Relaxed structures: CaCo5

In CaCo5, every Co atom was replaced by Fe, Rh or Ir. Each began in the structure of CaCo5, and the atoms and the lattice relaxed within its symmetry.

CaCo5 (P6/mmm), spin-polarized, relaxed in r2SCAN (VASP):
{"group": "P6/mmm", "cell": {"a": 5.044, "c": 3.825}, "sites": [["Ca", "1a", 0, 0, 0], ["Co", "2c", "1/3", "2/3", 0], ["Co", "3g", 0, 0.5, 0.5]]}

CaCo5 (P6/mmm), spin-polarized, relaxed in BEEF-vdW (VASP):
{"group": "P6/mmm", "cell": {"a": 4.981, "c": 3.958}, "sites": [["Ca", "1a", 0, 0, 0], ["Co", "2c", "1/3", "2/3", 0], ["Co", "3g", 0, 0.5, 0.5]]}

CaFe5 (P6/mmm), spin-polarized, relaxed in PBEsol (VASP):
{"group": "P6/mmm", "cell": {"a": 4.937, "c": 3.855}, "sites": [["Ca", "1a", 0, 0, 0], ["Fe", "2c", "1/3", "2/3", 0], ["Fe", "3g", 0, 0.5, 0.5]]}

CaFe5 (P6/mmm), spin-polarized, relaxed in BEEF-vdW (VASP):
{"group": "P6/mmm", "cell": {"a": 5.164, "c": 3.906}, "sites": [["Ca", "1a", 0, 0, 0], ["Fe", "2c", "1/3", "2/3", 0], ["Fe", "3g", 0, 0.5, 0.5]]}

CaRh5 (P6/mmm), unstable to distortion according to a learned potential, relaxed in PBEsol (VASP):
{"group": "P6/mmm", "cell": {"a": 5.184, "c": 4.243}, "sites": [["Ca", "1a", 0, 0, 0], ["Rh", "2c", "1/3", "2/3", 0], ["Rh", "3g", 0, 0.5, 0.5]]}

CaRh5 (P6/mmm), unstable to distortion according to a learned potential, relaxed in BEEF-vdW (VASP):
{"group": "P6/mmm", "cell": {"a": 5.288, "c": 4.336}, "sites": [["Ca", "1a", 0, 0, 0], ["Rh", "2c", "1/3", "2/3", 0], ["Rh", "3g", 0, 0.5, 0.5]]}

CaIr5 (P6/mmm), unstable to distortion according to a learned potential, relaxed in r2SCAN (VASP):
{"group": "P6/mmm", "cell": {"a": 5.295, "c": 4.294}, "sites": [["Ca", "1a", 0, 0, 0], ["Ir", "2c", "1/3", "2/3", 0], ["Ir", "3g", 0, 0.5, 0.5]]}

CaIr5 (P6/mmm), unstable to distortion according to a learned potential, relaxed in PBEsol (VASP):
{"group": "P6/mmm", "cell": {"a": 5.258, "c": 4.28}, "sites": [["Ca", "1a", 0, 0, 0], ["Ir", "2c", "1/3", "2/3", 0], ["Ir", "3g", 0, 0.5, 0.5]]}

CaIr5 (P6/mmm), unstable to distortion according to a learned potential, relaxed in BEEF-vdW (VASP):
{"group": "P6/mmm", "cell": {"a": 5.338, "c": 4.343}, "sites": [["Ca", "1a", 0, 0, 0], ["Ir", "2c", "1/3", "2/3", 0], ["Ir", "3g", 0, 0.5, 0.5]]}

CaIr5 (P6/mmm), held on the lattice of CaCo5, relaxed in r2SCAN (VASP):
{"group": "P6/mmm", "cell": {"a": 5.045, "c": 3.825}, "sites": [["Ca", "1a", 0, 0, 0], ["Ir", "2c", "1/3", "2/3", 0], ["Ir", "3g", 0, 0.5, 0.5]]}

CaIr5 (P6/mmm), held on the lattice of CaCo5, relaxed in PBEsol (VASP):
{"group": "P6/mmm", "cell": {"a": 4.863, "c": 3.887}, "sites": [["Ca", "1a", 0, 0, 0], ["Ir", "2c", "1/3", "2/3", 0], ["Ir", "3g", 0, 0.5, 0.5]]}

CaIr5 (P6/mmm), held on the lattice of CaCo5, relaxed in BEEF-vdW (VASP):
{"group": "P6/mmm", "cell": {"a": 4.981, "c": 3.958}, "sites": [["Ca", "1a", 0, 0, 0], ["Ir", "2c", "1/3", "2/3", 0], ["Ir", "3g", 0, 0.5, 0.5]]}
